TiWMo2Se6Te2 (Cm)

This crystal was built from WMoSe3Te (P3m1; itself made from MoSe2 by substitution) by replacing 50% of the W by Ti in an ordered pattern.

Method
VASP relaxed the cell in PBE+D3(BJ), with PBE PAW potentials (Ti_sv, Se, Mo_sv, Te, W_sv), a 450 eV cutoff, Gaussian smearing of 0.1 eV.

Computing times, on virtual CPUs of a shared server
Method | k-points | One run
PBE+D3(BJ) (VASP) | 9×5×9 | 3.6 min on 8 CPUs
One run is the wall time to compute the 12-atom cell from scratch, at fixed geometry with those k-points, plus any analysis of its bands, orbitals and charges, which differs between methods.

The density of states is a broadened average over interpolated bands, and can be 20% or more from the value at the Fermi level itself. The k-mesh alone can make changes of about 3% in the density of states, so its trend here is hardly resolved.

Structure
The crystal is monoclinic (Cm). Its primitive cell in extended XYZ format, in Å:
12
Lattice="0 -3.3359 0 -5.8509 0 0.0004 2.8951 1.6679 -12.9467" pbc="T T T"
Se -3.897 0 -4.956
Se -0.974 -1.668 -4.958
Se 0.973 -1.668 -7.862
Se -1.979 0 -7.967
Se -3.9 0 -1.657
Se -0.97 -1.668 -1.664
Mo -4.877 -1.668 -3.311
Mo -1.953 0 -3.309
Te 0.948 -1.668 -11.548
Te -1.993 0 -11.399
Ti 1.815 0 -9.495
W -0.927 -1.668 -9.552

Properties
Method | Formation energy (eV/atom) | Volume per atom (Å³) | Density of states within 0.4 eV of E_F (states/eV per atom)
PBE+D3(BJ) | −0.569 | 21.06 | 0.37

It has no band gap in PBE+D3(BJ), and the states at the Fermi level are mainly Ti d and W d.